Relaxed structures: AuSn

In AuSn, one Au atom in 16 was replaced by Be, Sc or Y. All runs used one cell of 32 atoms, in which the atoms and the lattice relaxed.

Be substituting for Au in AuSn (P63/mmc), 1 in 16, relaxed in r2SCAN:
{"group": "P-3m1", "cell": {"a": 8.726, "c": 11.032}, "sites": [["Au", "1b", 0, 0, 0.5], ["Au", "2c", 0, 0, 0.2252], ["Au", "3e", 0, 0.5, 0], ["Au", "3f", 0, 0.5, 0.5], ["Au", "6i", 0.0089, 0.5045, 0.2506], ["Be", "1a", 0, 0, 0], ["Sn", "2d", "1/3", "2/3", 0.3798], ["Sn", "2d", "1/3", "2/3", 0.8678], ["Sn", "6i", 0.1626, 0.3252, 0.6295], ["Sn", "6i", 0.1659, 0.3318, 0.1168]]}

Be substituting for Au in AuSn (P63/mmc), 1 in 16, relaxed in PBEsol:
{"group": "P-3m1", "cell": {"a": 8.686, "c": 10.935}, "sites": [["Au", "1b", 0, 0, 0.5], ["Au", "2c", 0, 0, 0.2256], ["Au", "3e", 0, 0.5, 0], ["Au", "3f", 0, 0.5, 0.5], ["Au", "6i", 0.0079, 0.5039, 0.2506], ["Be", "1a", 0, 0, 0], ["Sn", "2d", "1/3", "2/3", 0.3793], ["Sn", "2d", "1/3", "2/3", 0.8684], ["Sn", "6i", 0.1628, 0.3255, 0.6294], ["Sn", "6i", 0.1662, 0.3324, 0.1175]]}

Sc substituting for Au in AuSn (P63/mmc), 1 in 16, relaxed in r2SCAN:
{"group": "P-3m1", "cell": {"a": 8.728, "c": 11.25}, "sites": [["Au", "1b", 0, 0, 0.5], ["Au", "2c", 0, 0, 0.2453], ["Au", "3e", 0, 0.5, 0], ["Au", "3f", 0, 0.5, 0.5], ["Au", "6i", 0.0043, 0.5021, 0.2522], ["Sc", "1a", 0, 0, 0], ["Sn", "2d", "1/3", "2/3", 0.3784], ["Sn", "2d", "1/3", "2/3", 0.8731], ["Sn", "6i", 0.1655, 0.3309, 0.628], ["Sn", "6i", 0.1711, 0.3423, 0.1334]]}

Sc substituting for Au in AuSn (P63/mmc), 1 in 16, relaxed in PBEsol:
{"group": "P-3m1", "cell": {"a": 8.687, "c": 11.134}, "sites": [["Au", "1b", 0, 0, 0.5], ["Au", "2c", 0, 0, 0.2455], ["Au", "3e", 0, 0.5, 0], ["Au", "3f", 0, 0.5, 0.5], ["Au", "6i", 0.0035, 0.5017, 0.252], ["Sc", "1a", 0, 0, 0], ["Sn", "2d", "1/3", "2/3", 0.3781], ["Sn", "2d", "1/3", "2/3", 0.8735], ["Sn", "6i", 0.1656, 0.3311, 0.6274], ["Sn", "6i", 0.1709, 0.3418, 0.1323]]}

Y substituting for Au in AuSn (P63/mmc), 1 in 16, relaxed in r2SCAN:
{"group": "P-3m1", "cell": {"a": 8.731, "c": 11.41}, "sites": [["Au", "1b", 0, 0, 0.5], ["Au", "2c", 0, 0, 0.2512], ["Au", "3e", 0, 0.5, 0], ["Au", "3f", 0, 0.5, 0.5], ["Au", "6i", 0.0004, 0.5002, 0.7457], ["Sn", "2d", "1/3", "2/3", 0.377], ["Sn", "2d", "1/3", "2/3", 0.8742], ["Sn", "6i", 0.166, 0.332, 0.6257], ["Sn", "6i", 0.1751, 0.3502, 0.141], ["Y", "1a", 0, 0, 0]]}

Y substituting for Au in AuSn (P63/mmc), 1 in 16, relaxed in PBEsol:
{"group": "P-3m1", "cell": {"a": 8.69, "c": 11.269}, "sites": [["Au", "1b", 0, 0, 0.5], ["Au", "2c", 0, 0, 0.2511], ["Au", "3e", 0, 0.5, 0], ["Au", "3f", 0, 0.5, 0.5], ["Au", "6i", 0.0016, 0.5008, 0.7462], ["Sn", "2d", "1/3", "2/3", 0.377], ["Sn", "2d", "1/3", "2/3", 0.8753], ["Sn", "6i", 0.166, 0.332, 0.6253], ["Sn", "6i", 0.1749, 0.3498, 0.1396], ["Y", "1a", 0, 0, 0]]}
